Relaxed structures from a DFT study of Mn on Si's site in SiC (F-43m)

They can include metastable forms, forms that only their symmetry keeps from distorting, and reference structures, such as a clean host or a free molecule. Many lattices were held, and may come from another functional.

A supercell with the defect (32 C, 1 Mn and 31 Si atoms, charge +1, net moment 2 μB), relaxed in r2SCAN:
64
Lattice="0 8.7081 0 -8.7081 0 0 0 0 8.7081" pbc="T T T"
Si -4.354 0 0.001
Mn 0 0 0
Si -2.187 2.188 0.023
Si -4.354 4.354 0.001
Si 0 4.354 0.001
Si -6.52 6.52 0.023
C -7.607 1.101 1.101
C -3.27 1.09 1.091
C -5.443 3.265 1.09
C -1.09 3.271 1.091
C -7.617 5.437 1.091
C -3.264 5.444 1.09
C -5.437 7.618 1.091
C -1.1 7.608 1.101
Si -2.187 0.022 2.188
Si -4.357 2.179 2.18
Si -0.022 2.188 2.188
Si -6.528 4.351 2.18
Si -2.179 4.357 2.18
Si -8.686 6.52 2.188
Si -4.351 6.529 2.18
Si -6.52 8.686 2.188
C -5.443 1.09 3.265
C -1.09 1.09 3.271
C -7.618 3.265 3.265
C -3.266 3.266 3.267
C -5.442 5.442 3.267
C -1.089 5.444 3.265
C -7.617 7.618 3.271
C -3.264 7.618 3.265
Si -4.354 0 4.355
Si 0 0 4.355
Si -6.528 2.179 4.352
Si -2.179 2.179 4.357
Si -4.354 4.354 4.355
Si 0 4.354 4.355
Si -6.528 6.529 4.357
Si -2.179 6.529 4.352
C -7.617 1.09 5.438
C -3.264 1.09 5.444
C -5.442 3.266 5.443
C -1.089 3.264 5.444
C -7.618 5.444 5.444
C -3.266 5.442 5.443
C -5.443 7.619 5.444
C -1.09 7.618 5.438
Si -6.52 0.022 6.521
Si -8.686 2.188 6.521
Si -4.351 2.179 6.529
Si -6.528 4.357 6.529
Si -2.179 4.351 6.529
Si -4.357 6.529 6.529
Si -0.022 6.52 6.521
Si -2.187 8.686 6.521
C -5.437 1.09 7.618
C -1.1 1.101 7.608
C -7.617 3.271 7.618
C -3.264 3.264 7.619
C -5.443 5.444 7.619
C -1.09 5.437 7.618
C -7.607 7.608 7.608
C -3.27 7.618 7.618
Si -6.52 2.188 8.687
Si -2.187 6.52 8.687

A supercell with the defect (108 C, 1 Mn and 107 Si atoms, charge +1, net moment 2 μB), relaxed in r2SCAN:
216
Lattice="0 13.0622 0 -13.0622 0 0 0 0 13.0622" pbc="T T T"
Si -8.702 0 0
Si -4.36 0 0
Si -6.531 2.178 0
Si -2.19 2.189 0.023
Si -4.357 4.357 0.004
Si 0 4.36 0
Si -10.884 6.531 0
Si -6.531 6.531 0.001
Si -2.178 6.531 0
Si -8.705 8.705 0.004
Si 0 8.702 0
Si -10.873 10.873 0.023
Si -6.531 10.884 0
C -11.961 1.101 1.103
C -7.62 1.088 1.088
C -3.272 1.091 1.091
C -9.798 3.264 1.088
C -5.444 3.266 1.089
C -1.091 3.271 1.091
C -11.974 5.442 1.088
C -7.62 5.442 1.089
C -3.267 5.444 1.089
C -9.796 7.618 1.089
C -5.442 7.62 1.089
C -1.088 7.619 1.088
C -11.972 9.79 1.091
C -7.618 9.796 1.089
C -3.264 9.798 1.089
C -9.791 11.971 1.091
C -5.443 11.974 1.088
C -1.099 11.963 1.099
Si -6.531 0 2.178
Si -2.189 0.022 2.189
Si -8.706 2.177 2.176
Si -4.362 2.182 2.182
Si -0.023 2.189 2.19
Si -10.885 4.356 2.176
Si -6.532 4.356 2.178
Si -2.182 4.362 2.182
Si -8.707 6.53 2.178
Si -4.355 6.533 2.178
Si 0 6.531 2.178
Si -10.88 8.7 2.182
Si -6.53 8.707 2.178
Si -2.176 8.707 2.176
Si -13.04 10.874 2.189
Si -8.7 10.88 2.182
Si -4.356 10.886 2.176
Si -10.873 13.039 2.19
C -9.798 1.089 3.265
C -5.444 1.089 3.267
C -1.091 1.091 3.272
C -11.973 3.265 3.265
C -7.621 3.265 3.265
C -3.267 3.266 3.267
C -9.797 5.441 3.265
C -5.443 5.443 3.266
C -1.089 5.444 3.267
C -11.974 7.618 3.267
C -7.619 7.619 3.266
C -3.265 7.621 3.265
C -9.796 9.795 3.267
C -5.441 9.797 3.265
C -1.089 9.798 3.264
C -11.971 11.971 3.272
C -7.618 11.973 3.267
C -3.264 11.974 3.264
Si -4.356 0.003 4.356
Si 0 0 4.36
Si -10.886 2.177 4.356
Si -6.532 2.178 4.355
Si -2.182 2.182 4.362
Si -8.708 4.354 4.354
Si -4.356 4.356 4.356
Si -0.004 4.357 4.357
Si -10.884 6.53 4.355
Si -6.531 6.531 4.355
Si -2.178 6.533 4.355
Si -13.059 8.706 4.356
Si -8.706 8.706 4.356
Si -4.354 8.708 4.354
Si -10.88 10.88 4.362
Si -6.53 10.884 4.355
Si -2.176 10.886 4.356
Si -8.705 13.058 4.357
C -11.974 1.088 5.443
C -7.62 1.089 5.442
C -3.267 1.089 5.444
C -9.797 3.265 5.441
C -5.443 3.266 5.443
C -1.089 3.266 5.444
C -11.973 5.442 5.442
C -7.62 5.442 5.442
C -3.266 5.443 5.443
C -9.797 7.619 5.443
C -5.442 7.62 5.442
C -1.089 7.62 5.442
C -11.974 9.795 5.444
C -7.619 9.797 5.443
C -3.265 9.797 5.441
C -9.796 11.973 5.444
C -5.442 11.974 5.442
C -1.088 11.974 5.443
Si -10.884 0 6.531
Si -6.531 -0.001 6.531
Si -2.178 0 6.531
Si -8.707 2.178 6.53
Si -4.355 2.178 6.532
Si 0 2.178 6.531
Si -10.884 4.355 6.53
Si -6.531 4.355 6.531
Si -2.178 4.356 6.532
Si -8.707 6.531 6.531
Si -4.355 6.531 6.531
Si -0.001 6.531 6.531
Si -10.884 8.707 6.532
Si -6.531 8.707 6.531
Si -2.178 8.707 6.53
Si -8.707 10.884 6.532
Si -4.355 10.884 6.53
Si 0 10.884 6.531
C -9.796 1.089 7.618
C -5.442 1.089 7.62
C -1.088 1.088 7.62
C -11.973 3.266 7.618
C -7.619 3.266 7.619
C -3.265 3.265 7.621
C -9.797 5.443 7.619
C -5.442 5.442 7.62
C -1.089 5.442 7.62
C -11.973 7.62 7.62
C -7.62 7.62 7.62
C -3.266 7.619 7.619
C -9.797 9.797 7.621
C -5.443 9.797 7.619
C -1.089 9.796 7.618
C -11.974 11.974 7.62
C -7.62 11.974 7.62
C -3.267 11.973 7.618
Si -8.705 0.003 8.705
Si 0 0 8.702
Si -10.88 2.182 8.7
Si -6.53 2.178 8.707
Si -2.176 2.177 8.706
Si -13.059 4.357 8.705
Si -8.706 4.356 8.706
Si -4.354 4.354 8.708
Si -10.884 6.532 8.707
Si -6.531 6.531 8.707
Si -2.178 6.53 8.707
Si -8.708 8.708 8.708
Si -4.356 8.706 8.706
Si -0.004 8.705 8.705
Si -10.885 10.886 8.706
Si -6.532 10.884 8.707
Si -2.182 10.88 8.7
Si -4.357 13.058 8.705
C -11.972 1.091 9.791
C -7.618 1.089 9.796
C -3.265 1.089 9.798
C -9.796 3.266 9.796
C -5.441 3.265 9.797
C -1.088 3.264 9.798
C -11.973 5.444 9.796
C -7.619 5.443 9.797
C -3.265 5.441 9.797
C -9.797 7.621 9.797
C -5.443 7.619 9.797
C -1.089 7.618 9.796
C -11.973 9.798 9.798
C -7.621 9.797 9.797
C -3.267 9.795 9.796
C -9.798 11.974 9.798
C -5.444 11.973 9.796
C -1.091 11.971 9.791
Si -10.873 0.022 10.873
Si -6.531 0 10.884
Si -13.04 2.19 10.873
Si -8.7 2.182 10.88
Si -4.356 2.177 10.886
Si -10.88 4.362 10.88
Si -6.53 4.355 10.884
Si -2.176 4.356 10.885
Si -8.707 6.532 10.884
Si -4.355 6.53 10.884
Si 0 6.531 10.884
Si -10.886 8.706 10.886
Si -6.532 8.707 10.884
Si -2.182 8.7 10.88
Si -8.706 10.886 10.885
Si -4.362 10.88 10.88
Si -0.023 10.873 10.873
Si -2.189 13.039 10.873
C -9.791 1.091 11.972
C -5.443 1.088 11.974
C -1.103 1.101 11.961
C -11.972 3.271 11.972
C -7.618 3.266 11.973
C -3.265 3.265 11.973
C -9.796 5.444 11.973
C -5.442 5.442 11.973
C -1.088 5.442 11.974
C -11.974 7.62 11.974
C -7.62 7.62 11.973
C -3.267 7.618 11.974
C -9.798 9.798 11.973
C -5.444 9.795 11.974
C -1.091 9.79 11.972
C -11.961 11.96 11.961
C -7.62 11.974 11.974
C -3.272 11.971 11.971
Si -10.873 2.19 13.04
Si -2.189 10.874 13.04
Mn -13.061 0.002 13.061
Si -8.705 4.357 13.059
Si -4.356 8.706 13.059

A supercell with the defect (32 C, 1 Mn and 31 Si atoms, charge +1, net moment 2 μB), relaxed in HSE06 with r2SCAN's correction to the forces for the k-mesh:
64
Lattice="0 8.6873 0 -8.6873 0 0 0 0 8.6873" pbc="T T T"
Si -2.183 2.185 0.022
Si -6.503 6.504 0.022
C -7.586 1.102 1.103
C -3.264 1.087 1.089
C -5.431 3.256 1.088
C -1.089 3.262 1.089
C -7.6 5.423 1.089
C -3.258 5.429 1.088
C -5.425 7.598 1.089
C -1.105 7.583 1.105
Si -2.183 0.023 2.183
Si -4.346 2.175 2.173
Si -0.022 2.185 2.183
Si -6.512 4.342 2.173
Si -2.174 4.347 2.174
Si -8.665 6.504 2.183
Si -4.34 6.514 2.174
Si -6.503 8.666 2.183
C -5.431 1.086 3.258
C -1.089 1.087 3.264
C -7.601 3.256 3.258
C -3.259 3.257 3.259
C -5.43 5.428 3.259
C -1.088 5.429 3.258
C -7.6 7.598 3.264
C -3.258 7.599 3.258
Si -8.686 0.001 4.343
Si -4.343 0.001 4.343
Si -6.512 2.175 4.34
Si -2.173 2.175 4.346
Si -8.686 4.345 4.343
Si -4.343 4.345 4.343
Si -6.512 6.514 4.346
Si -2.174 6.514 4.34
C -7.6 1.087 5.425
C -3.258 1.086 5.431
C -5.43 3.257 5.43
C -1.088 3.256 5.431
C -7.601 5.43 5.431
C -3.259 5.428 5.43
C -5.431 7.6 5.431
C -1.089 7.598 5.425
Si -6.502 0.023 6.502
Si -8.664 2.185 6.502
Si -4.34 2.175 6.512
Si -6.512 4.348 6.512
Si -2.173 4.342 6.512
Si -4.346 6.514 6.512
Si -0.022 6.504 6.503
Si -2.183 8.666 6.503
C -5.425 1.087 7.6
C -1.103 1.102 7.586
C -7.6 3.262 7.6
C -3.258 3.256 7.601
C -5.431 5.43 7.601
C -1.089 5.423 7.6
C -7.586 7.585 7.586
C -3.264 7.598 7.6
Si -4.343 0.001 8.686
Mn 0.001 0.001 8.686
Si -6.502 2.185 8.664
Si -8.686 4.345 8.686
Si -4.343 4.345 8.686
Si -2.183 6.504 8.665

A supercell with the defect (32 C, 1 Mn and 31 Si atoms, charge +1, net moment 2 μB), relaxed in PBEsol with r2SCAN's correction to the forces for the k-mesh:
64
Lattice="0 8.7165 0 -8.7165 0 0 0 0 8.7165" pbc="T T T"
Mn 0 0 0
Si -2.186 2.188 0.021
Si -6.528 6.53 0.021
C -7.628 1.088 1.09
C -3.275 1.09 1.092
C -5.451 3.265 1.091
C -1.092 3.273 1.092
C -7.626 5.441 1.092
C -3.267 5.449 1.091
C -5.443 7.625 1.092
C -1.09 7.627 1.09
Si -2.187 0.024 2.187
Si -4.36 2.182 2.181
Si -0.021 2.188 2.186
Si -6.535 4.356 2.181
Si -2.18 4.362 2.18
Si -8.692 6.53 2.187
Si -4.355 6.536 2.18
Si -6.528 8.695 2.186
C -5.451 1.089 3.267
C -1.092 1.09 3.275
C -7.627 3.266 3.267
C -3.27 3.268 3.27
C -5.448 5.447 3.27
C -1.091 5.449 3.267
C -7.626 7.625 3.275
C -3.267 7.625 3.267
Si -8.715 0.001 4.357
Si -4.358 0.002 4.358
Si -6.534 2.182 4.354
Si -2.181 2.182 4.36
Si -8.715 4.359 4.358
Si -4.357 4.359 4.357
Si -6.535 6.536 4.36
Si -2.18 6.536 4.355
C -7.626 1.09 5.443
C -5.448 3.268 5.448
C -3.27 5.447 5.449
C -1.092 7.625 5.443
C -3.267 1.089 5.451
C -1.091 3.265 5.451
C -7.627 5.449 5.451
C -5.451 7.625 5.451
Si -6.528 0.024 6.528
Si -8.693 2.188 6.528
Si -4.354 2.182 6.534
Si -6.534 4.362 6.534
Si -2.181 4.356 6.535
Si -4.36 6.536 6.535
Si -0.021 6.53 6.528
Si -2.186 8.695 6.528
C -5.443 1.09 7.626
C -1.09 1.088 7.628
C -7.626 3.273 7.626
C -3.267 3.266 7.628
C -5.451 5.449 7.627
C -1.092 5.441 7.626
C -7.628 7.626 7.628
C -3.275 7.625 7.626
Si -4.357 0.001 8.715
Si -6.528 2.188 8.693
Si -8.715 4.359 8.715
Si -4.358 4.359 8.715
Si -2.187 6.53 8.692
